Relaxed structures: Hf2ZrC3

In Hf2ZrC3, one Zr atom in 4 was replaced by Sc or W. All runs used one cell of 24 atoms, in which the atoms and the lattice relaxed.

Hf2ZrC3 (P-1), relaxed in r2SCAN:
{"group": "P-1", "cell": {"a": 3.298, "b": 5.712, "c": 8.725, "alpha": 109.08, "beta": 100.87, "gamma": 90.02}, "sites": [["C", "2i", 0.0827, 0.9145, 0.1654], ["C", "2i", 0.2494, 0.7532, 0.4989], ["C", "2i", 0.4176, 0.5828, 0.8352], ["Hf", "1c", 0, 0.5, 0], ["Hf", "1d", 0.5, 0, 0], ["Hf", "2i", 0.3337, 0.1669, 0.6675], ["Zr", "2i", 0.1665, 0.3329, 0.3329]]}

Hf2ZrC3 (P-1), relaxed in PBEsol:
{"group": "P-1", "cell": {"a": 3.272, "b": 5.668, "c": 8.658, "alpha": 109.08, "beta": 100.88, "gamma": 90.02}, "sites": [["C", "2i", 0.0827, 0.9147, 0.1655], ["C", "2i", 0.2495, 0.7529, 0.499], ["C", "2i", 0.4175, 0.5828, 0.8351], ["Hf", "1c", 0, 0.5, 0], ["Hf", "1d", 0.5, 0, 0], ["Hf", "2i", 0.3337, 0.1669, 0.6675], ["Zr", "2i", 0.1665, 0.333, 0.333]]}

Hf2ZrC3 (P-1), relaxed in HSE06:
{"group": "P-1", "cell": {"a": 3.293, "b": 5.704, "c": 8.713, "alpha": 109.08, "beta": 100.87, "gamma": 90.02}, "sites": [["C", "2i", 0.0829, 0.9152, 0.1658], ["C", "2i", 0.2496, 0.7521, 0.4993], ["C", "2i", 0.4173, 0.5829, 0.8346], ["Hf", "1c", 0, 0.5, 0], ["Hf", "1d", 0.5, 0, 0], ["Hf", "2i", 0.3337, 0.1668, 0.6673], ["Zr", "2i", 0.1665, 0.333, 0.3331]]}

Sc substituting for Zr in Hf2ZrC3 (P-1), 1 in 4, relaxed in r2SCAN:
24
Lattice="1.9023 -3.2954 -5.3823 1.9019 3.2947 -5.382 8.558 -1.648 -0.0006" pbc="T T T"
C 7.6 -1.648 -9.39
C 4.737 0.001 -9.417
Hf 5.704 -1.648 -8.076
Hf 11.404 -1.649 -8.083
Hf 8.564 -0.001 -8.07
C 6.65 -0.008 -6.758
C 3.791 -1.646 -6.738
C 9.519 -1.648 -6.734
C 3.797 1.645 -6.739
Zr 4.762 -3.301 -5.383
Hf 10.453 -3.302 -5.382
Zr 7.611 -1.648 -5.382
Zr 4.759 0.005 -5.383
Hf 10.45 0.005 -5.383
Sc 7.611 1.647 -5.383
C 8.574 -3.289 -4.017
C 5.71 -1.649 -4.012
C 2.841 -0.002 -4.035
C 8.575 -0.007 -4.017
Hf 3.805 -1.648 -2.686
Hf 9.506 -1.648 -2.693
Hf 6.662 -0.001 -2.688
C 7.628 -1.649 -1.356
C 4.748 0.007 -1.375

Sc substituting for Zr in Hf2ZrC3 (P-1), 1 in 4, relaxed in PBEsol:
24
Lattice="1.8874 -3.2686 -5.338 1.8869 3.2688 -5.3383 8.4907 -1.635 -0.0005" pbc="T T T"
C 7.544 -1.634 -9.317
C 4.704 0.002 -9.339
Hf 5.658 -1.634 -8.01
Hf 11.315 -1.635 -8.015
Hf 8.497 0 -8.004
C 3.763 -1.633 -6.683
C 9.445 -1.634 -6.679
C 6.6 -0.005 -6.698
C 3.766 1.633 -6.684
Zr 4.724 -3.273 -5.338
Hf 10.371 -3.274 -5.338
Zr 7.551 -1.635 -5.338
Zr 4.722 0.004 -5.339
Hf 10.369 0.004 -5.339
Sc 7.55 1.634 -5.339
C 8.504 -3.265 -3.987
C 5.664 -1.635 -3.982
C 2.82 -0.002 -4.002
C 8.503 -0.005 -3.988
Hf 3.774 -1.635 -2.665
Hf 9.432 -1.635 -2.67
Hf 6.609 0 -2.666
C 4.713 0.004 -1.36
C 7.564 -1.635 -1.342

Sc substituting for Zr in Hf2ZrC3 (P-1), 1 in 4, relaxed in HSE06:
24
Lattice="1.9002 -3.2922 -5.3769 1.9 3.2912 -5.3764 8.5477 -1.6461 -0.001" pbc="T T T"
C 7.588 -1.646 -9.388
C 4.735 0.002 -9.41
Hf 5.7 -1.647 -8.066
Hf 11.392 -1.647 -8.075
Hf 8.553 -0.001 -8.063
C 3.79 -1.644 -6.726
C 9.504 -1.646 -6.727
C 6.642 -0.009 -6.745
C 3.797 1.643 -6.727
Zr 4.758 -3.298 -5.378
Hf 10.441 -3.298 -5.377
Zr 7.601 -1.647 -5.378
Zr 4.754 0.005 -5.378
Hf 10.438 0.005 -5.377
Sc 7.601 1.645 -5.377
C 8.561 -3.284 -4.016
C 5.703 -1.647 -4.016
C 2.843 -0.003 -4.034
C 8.562 -0.009 -4.017
Hf 3.801 -1.646 -2.683
Hf 9.493 -1.646 -2.691
Hf 6.653 -0.001 -2.686
C 7.617 -1.647 -1.355
C 4.741 0.009 -1.367

W substituting for Zr in Hf2ZrC3 (P-1), 1 in 4, relaxed in r2SCAN:
24
Lattice="1.8882 -3.2722 -5.3422 1.8891 3.2736 -5.3428 8.5002 -1.6353 0.0006" pbc="T T T"
C 4.709 -0.002 -9.343
Hf 5.685 -1.638 -8.007
Hf 11.33 -1.636 -8.021
Hf 8.505 0.003 -8.009
C 3.767 -1.639 -6.698
C 9.448 -1.634 -6.685
C 6.646 0.055 -6.654
C 3.765 1.641 -6.694
Zr 4.727 -3.277 -5.346
Hf 1.888 -1.64 -5.341
Zr 7.559 -1.635 -5.342
Zr 4.721 0.006 -5.346
Hf 10.383 0.007 -5.34
W 7.558 1.638 -5.337
C 8.474 -3.326 -4.04
C 5.675 -1.636 -3.979
C 2.818 0.004 -3.996
C 8.477 0.054 -4.038
C 5.738 1.638 -4.027
Hf 3.775 -1.635 -2.668
Hf 9.42 -1.632 -2.681
Hf 6.616 0 -2.666
C 7.502 -1.635 -1.298
C 4.755 -0.05 -1.314

W substituting for Zr in Hf2ZrC3 (P-1), 1 in 4, relaxed in PBEsol:
24
Lattice="1.8743 -3.248 -5.3038 1.875 3.2493 -5.3044 8.4381 -1.6234 0.001" pbc="T T T"
C 4.675 -0.002 -9.276
Hf 11.248 -1.624 -7.963
Hf 8.443 0.002 -7.952
Hf 5.647 -1.626 -7.948
C 3.74 -1.627 -6.648
C 9.378 -1.622 -6.636
C 6.597 0.054 -6.605
C 3.738 1.628 -6.644
Zr 4.691 -3.252 -5.307
Hf 1.873 -1.628 -5.302
Zr 7.503 -1.623 -5.303
Zr 4.687 0.005 -5.307
Hf 10.307 0.006 -5.301
W 7.501 1.626 -5.301
C 8.411 -3.3 -4.01
C 5.633 -1.624 -3.953
C 2.799 0.004 -3.968
C 8.415 0.052 -4.008
C 5.693 1.625 -3.999
Hf 9.348 -1.621 -2.662
Hf 3.747 -1.622 -2.649
Hf 6.568 0 -2.648
C 7.448 -1.623 -1.289
C 4.72 -0.05 -1.303

W substituting for Zr in Hf2ZrC3 (P-1), 1 in 4, relaxed in HSE06:
24
Lattice="1.8851 -3.2668 -5.3331 1.8864 3.2681 -5.3335 8.4858 -1.6321 0.0002" pbc="T T T"
C 4.706 -0.002 -9.328
Hf 5.678 -1.636 -7.992
Hf 11.312 -1.633 -8.008
Hf 8.49 0.003 -7.996
C 3.765 -1.637 -6.682
C 9.429 -1.631 -6.672
C 3.763 1.638 -6.678
C 6.637 0.057 -6.634
Zr 4.719 -3.271 -5.337
Hf 1.886 -1.638 -5.331
Zr 7.545 -1.632 -5.333
Zr 4.713 0.005 -5.337
Hf 10.366 0.008 -5.331
W 7.541 1.636 -5.328
C 8.455 -3.321 -4.038
C 5.665 -1.633 -3.981
C 2.818 0.005 -3.99
C 8.458 0.055 -4.036
C 5.73 1.635 -4.03
Hf 3.769 -1.632 -2.663
Hf 9.404 -1.628 -2.677
Hf 6.605 0 -2.663
C 7.485 -1.632 -1.294
C 4.748 -0.052 -1.303
